Relaxed structures: YScAu2Si2

Hydrostatic pressure was applied to YScAu2Si2. The atoms and the lattice relaxed at each pressure.

YScAu2Si2 (P3m1), relaxed in mBEEF (VASP):
{"group": "P3m1", "cell": {"a": 4.251, "c": 7.23}, "sites": [["Au", "1b", "1/3", "2/3", 0.3047], ["Au", "1c", "2/3", "1/3", 0.7567], ["Sc", "1a", 0, 0, 0.5016], ["Si", "1b", "1/3", "2/3", 0.7009], ["Si", "1c", "2/3", "1/3", 0.2291], ["Y", "1a", 0, 0, 0.0037]]}

YScAu2Si2 (P3m1), relaxed in rSCAN (VASP):
{"group": "P3m1", "cell": {"a": 4.288, "c": 7.164}, "sites": [["Au", "1b", "1/3", "2/3", 0.3064], ["Au", "1c", "2/3", "1/3", 0.7607], ["Sc", "1a", 0, 0, 0.5012], ["Si", "1b", "1/3", "2/3", 0.7], ["Si", "1c", "2/3", "1/3", 0.2252], ["Y", "1a", 0, 0, 0.0031]]}

YScAu2Si2 (P3m1), at 4 GPa, relaxed in r2SCAN (VASP):
{"group": "P3m1", "cell": {"a": 4.253, "c": 7.048}, "sites": [["Au", "1b", "1/3", "2/3", 0.306], ["Au", "1c", "2/3", "1/3", 0.7631], ["Sc", "1a", 0, 0, 0.5009], ["Si", "1b", "1/3", "2/3", 0.6997], ["Si", "1c", "2/3", "1/3", 0.2247], ["Y", "1a", 0, 0, 0.0023]]}

YScAu2Si2 (P3m1), at 4 GPa, relaxed in PBEsol (VASP):
{"group": "P3m1", "cell": {"a": 4.244, "c": 6.877}, "sites": [["Au", "1b", "1/3", "2/3", 0.3061], ["Au", "1c", "2/3", "1/3", 0.765], ["Sc", "1a", 0, 0, 0.5], ["Si", "1b", "1/3", "2/3", 0.7009], ["Si", "1c", "2/3", "1/3", 0.2238], ["Y", "1a", 0, 0, 0.0009]]}

YScAu2Si2 (P3m1), at 4 GPa, relaxed in mBEEF (VASP):
{"group": "P3m1", "cell": {"a": 4.228, "c": 7.051}, "sites": [["Au", "1b", "1/3", "2/3", 0.306], ["Au", "1c", "2/3", "1/3", 0.7604], ["Sc", "1a", 0, 0, 0.501], ["Si", "1b", "1/3", "2/3", 0.6999], ["Si", "1c", "2/3", "1/3", 0.2266], ["Y", "1a", 0, 0, 0.0029]]}

YScAu2Si2 (P3m1), at 8 GPa, relaxed in r2SCAN (VASP):
{"group": "P3m1", "cell": {"a": 4.227, "c": 6.927}, "sites": [["Au", "1b", "1/3", "2/3", 0.3057], ["Au", "1c", "2/3", "1/3", 0.7646], ["Sc", "1a", 0, 0, 0.5009], ["Si", "1b", "1/3", "2/3", 0.7], ["Si", "1c", "2/3", "1/3", 0.2236], ["Y", "1a", 0, 0, 0.0019]]}

YScAu2Si2 (P3m1), at 8 GPa, relaxed in PBEsol (VASP):
{"group": "P3m1", "cell": {"a": 4.218, "c": 6.766}, "sites": [["Au", "1b", "1/3", "2/3", 0.3053], ["Au", "1c", "2/3", "1/3", 0.7658], ["Sc", "1a", 0, 0, 0.4999], ["Si", "1b", "1/3", "2/3", 0.7017], ["Si", "1c", "2/3", "1/3", 0.2234], ["Y", "1a", 0, 0, 0.0007]]}

YScAu2Si2 (P3m1), at 8 GPa, relaxed in mBEEF (VASP):
{"group": "P3m1", "cell": {"a": 4.204, "c": 6.926}, "sites": [["Au", "1b", "1/3", "2/3", 0.3058], ["Au", "1c", "2/3", "1/3", 0.7623], ["Sc", "1a", 0, 0, 0.5009], ["Si", "1b", "1/3", "2/3", 0.6999], ["Si", "1c", "2/3", "1/3", 0.2255], ["Y", "1a", 0, 0, 0.0023]]}

YScAu2Si2 (P3m1), at 12 GPa, relaxed in r2SCAN (VASP):
{"group": "P3m1", "cell": {"a": 4.203, "c": 6.824}, "sites": [["Au", "1b", "1/3", "2/3", 0.3052], ["Au", "1c", "2/3", "1/3", 0.7656], ["Sc", "1a", 0, 0, 0.5008], ["Si", "1b", "1/3", "2/3", 0.7005], ["Si", "1c", "2/3", "1/3", 0.223], ["Y", "1a", 0, 0, 0.0016]]}

YScAu2Si2 (P3m1), at 12 GPa, relaxed in PBEsol (VASP):
{"group": "P3m1", "cell": {"a": 4.194, "c": 6.67}, "sites": [["Au", "1b", "1/3", "2/3", 0.3044], ["Au", "1c", "2/3", "1/3", 0.7661], ["Sc", "1a", 0, 0, 0.4998], ["Si", "1b", "1/3", "2/3", 0.7027], ["Si", "1c", "2/3", "1/3", 0.2232], ["Y", "1a", 0, 0, 0.0005]]}

YScAu2Si2 (P3m1), at 12 GPa, relaxed in mBEEF (VASP):
{"group": "P3m1", "cell": {"a": 4.181, "c": 6.816}, "sites": [["Au", "1b", "1/3", "2/3", 0.3051], ["Au", "1c", "2/3", "1/3", 0.7634], ["Sc", "1a", 0, 0, 0.5015], ["Si", "1b", "1/3", "2/3", 0.7002], ["Si", "1c", "2/3", "1/3", 0.2245], ["Y", "1a", 0, 0, 0.002]]}

YScAu2Si2 (P3m1), at 12 GPa, relaxed in rSCAN (VASP):
{"group": "P3m1", "cell": {"a": 4.206, "c": 6.8}, "sites": [["Au", "1b", "1/3", "2/3", 0.3051], ["Au", "1c", "2/3", "1/3", 0.7655], ["Sc", "1a", 0, 0, 0.5005], ["Si", "1b", "1/3", "2/3", 0.7011], ["Si", "1c", "2/3", "1/3", 0.223], ["Y", "1a", 0, 0, 0.0015]]}
